Computed properties of Hf2TaTiO8 (Pmm2)

This crystal was modelled from Hf2ZrTiO8 (Pmm2; itself made from HfO2 by substitution) by replacing Zr by Ta.

Method
Structure relaxed by PBEsol in our DFT code. Relaxed separately: the machine-learned potential SevenNet-l3i5.

Computing times, on virtual CPUs of a shared Intel Xeon (Granite Rapids) server
Method | k-points | One run
PBEsol (our DFT code) | 9×9×3 | 2.7 min on 2 CPUs
r2SCAN (our DFT code) | 9×9×3 | 3.8 min on 2 CPUs
HSE06 (our DFT code) | 5×5×2 | 3.6 min on 4 CPUs
SevenNet-l3i5 | n/a | under 1 s on 1 CPU
One run is the wall time to compute the 12-atom cell from scratch, at fixed geometry with those k-points, plus any analysis of its bands, orbitals and charges, which differs between methods.

A machine-learned potential finds that this structure, once disturbed, distorts and gains at least 42 meV per atom. Bulk Hf2TaTiO8 was computed with parallel spins. At its relaxed geometry under PBEsol, the lower of two antiparallel starts ends within 15 meV per magnetic atom, so the true order is left open.

Properties
Method | Formation energy (eV/atom) | Spin moment per atom (μB) | Volume per atom (Å³)
PBEsol | −3.133 | 0.06 | 10.49
SevenNet-l3i5 | n/a | n/a | 10.93

It has no band gap in PBEsol, and the states at the Fermi level are mainly Ti d and Ta d. Local-orbital PBE in the program CP2K has no result, as it didn't converge within the allowed steps.

Stability
At 0 K, SevenNet-l3i5 finds it unstable, with imaginary vibration at the zone centre (down to 138i cm⁻¹).

Structure
The crystal is orthorhombic (Pmm2). Its primitive cell in JSON:
{"lattice_angstrom": [[3.5112, 0.0, 0.0], [0.0, 3.5169, 0.0], [0.0, 0.0, 10.1986]], "species": ["O", "O", "O", "O", "O", "O", "O", "O", "Ti", "Ta", "Hf", "Hf"], "fractional": [[0.0, 0.5, 0.3544], [0.5, 0.0, 0.4098], [0.5, 0.0, 0.1514], [0.0, 0.5, 0.099], [0.0, 0.5, 0.8425], [0.5, 0.0, 0.8953], [0.5, 0.0, 0.6505], [0.0, 0.5, 0.5939], [0.5, 0.5, 0.7551], [0.0, 0.0, 0.5082], [0.5, 0.5, 0.2479], [0.0, 0.0, 0.9919]]}